Trigonal GaTaCGe from first principles

This crystal was built from InVCGe (R3m; itself made from SiGe by substitution) by replacing In by Ga, then replacing V by Ta.

Structure relaxed by PBEsol in the program VASP.

Computing times, on virtual CPUs of a shared server
Method | k-points | One run
PBEsol (VASP) | 14×14×14 | 1.8 min on 2 CPUs
One run is the wall time to compute the 4-atom cell from scratch, at fixed geometry with those k-points, plus any analysis of its bands, orbitals and charges, which differs between methods.

A machine-learned potential finds that this structure, once disturbed, distorts and gains at least 357 meV per atom. The density of states is a broadened average over interpolated bands, and can be 20% or more from the value at the Fermi level itself. The formation energy's elemental references include diamond-cubic C. The Fermi velocity is from interpolated bands, which at times puts it 10 to 20% too low.

The crystal is trigonal (R3m). Its primitive cell in JSON:
{"lattice_angstrom": [[-3.2108, 0.0, 0.0], [1.6054, -2.7806, 0.0], [1.6054, 0.9269, 7.2083]], "species": ["C", "Ta", "Ge", "Ga"], "fractional": [[0.2511, 0.1256, 0.3767], [0.0708, 0.0354, 0.1061], [0.2067, 0.6033, 0.81], [0.9715, 0.4857, 0.4572]]}

Property | PBEsol
Formation energy (eV/atom) | 0.473
Volume per atom (Å³) | 16.09
Density of states at E_F (states/eV per atom) | 0.50
Mean Fermi velocity (10⁵ m/s) | 4.5

It has no band gap in PBEsol. The machine-learned potential SevenNet-l3i5 has no result, as it relaxes the crystal to another structure.

In PBEsol it is unstable against its elements.